Relaxed structures from a DFT study of 2H-WSe2 (P63/mmc) with As on 1.56% of the Se sites (5.0×10²⁰ cm⁻³); bulk layered crystal, periodic array of neutral dopants, at the undoped r2SCAN+rVV10 lattice

They can include metastable forms, forms that only their symmetry keeps from distorting, and reference structures, such as a clean host or a free molecule. Many lattices were held, and may come from another functional.

A doped cell (1 As, 63 Se and 32 W atoms), relaxed in r2SCAN+rVV10 on the undoped crystal's lattice:
96
Lattice="0 0 13.1509 13.2001 0 0 6.6001 11.4316 0" pbc="T T T"
Se 1.649 0.952 1.623
Se 4.95 0.952 1.622
Se 8.251 0.952 1.623
Se 11.55 0.951 1.623
Se 3.3 3.811 1.622
Se 6.6 3.811 1.622
Se 9.9 3.809 1.622
Se 13.2 3.809 1.622
Se 4.95 6.67 1.623
Se 8.249 6.669 1.622
Se 11.55 6.668 1.622
Se 14.851 6.669 1.622
Se 6.599 9.527 1.623
Se 9.899 9.527 1.622
Se 13.201 9.527 1.622
Se 16.501 9.527 1.623
W 3.3 1.905 3.291
W 6.6 1.905 3.291
W 9.901 1.904 3.292
W 13.199 1.904 3.292
W 4.95 4.764 3.291
W 8.251 4.763 3.291
W 11.55 4.763 3.291
W 14.85 4.763 3.291
W 6.6 7.623 3.292
W 9.9 7.621 3.291
W 13.2 7.621 3.291
W 16.5 7.623 3.292
W 8.249 10.478 3.292
W 11.55 10.478 3.291
W 14.851 10.478 3.292
W 18.15 10.479 3.295
Se 1.65 0.952 4.96
Se 4.95 0.952 4.959
Se 8.25 0.952 4.96
Se 11.55 0.95 4.964
Se 3.3 3.811 4.959
Se 6.6 3.811 4.959
Se 9.9 3.811 4.959
Se 13.2 3.811 4.959
Se 4.95 6.669 4.96
Se 8.25 6.669 4.959
Se 11.55 6.668 4.959
Se 14.85 6.669 4.959
Se 6.598 9.527 4.964
Se 9.9 9.526 4.959
Se 13.2 9.526 4.959
Se 16.502 9.527 4.964
Se 3.302 1.906 8.189
Se 6.598 1.906 8.189
Se 9.905 1.897 8.194
Se 13.195 1.897 8.194
Se 4.95 4.761 8.189
Se 8.249 4.763 8.192
Se 11.55 4.761 8.194
Se 14.851 4.763 8.192
Se 6.595 7.63 8.194
Se 9.898 7.622 8.194
Se 13.202 7.622 8.194
Se 16.505 7.63 8.194
Se 8.24 10.479 8.194
Se 11.55 10.48 8.192
Se 14.86 10.479 8.194
As 18.15 10.479 8.159
W 11.55 0.937 9.858
W 1.656 0.956 9.857
W 4.95 0.955 9.858
W 8.244 0.956 9.857
W 3.302 3.809 9.858
W 6.598 3.809 9.858
W 9.898 3.809 9.86
W 13.202 3.809 9.86
W 4.95 6.661 9.857
W 8.248 6.667 9.86
W 11.55 6.668 9.86
W 14.852 6.667 9.86
W 6.587 9.534 9.858
W 9.9 9.529 9.86
W 13.2 9.529 9.86
W 16.513 9.534 9.858
Se 3.301 1.906 11.526
Se 6.599 1.906 11.526
Se 9.894 1.903 11.524
Se 13.206 1.903 11.524
Se 4.95 4.762 11.526
Se 8.248 4.762 11.525
Se 11.55 4.762 11.525
Se 14.852 4.762 11.525
Se 6.596 7.617 11.524
Se 9.899 7.622 11.525
Se 13.201 7.622 11.525
Se 16.505 7.617 11.524
Se 8.251 10.485 11.524
Se 11.55 10.482 11.525
Se 14.849 10.485 11.524
Se 18.15 10.479 11.536
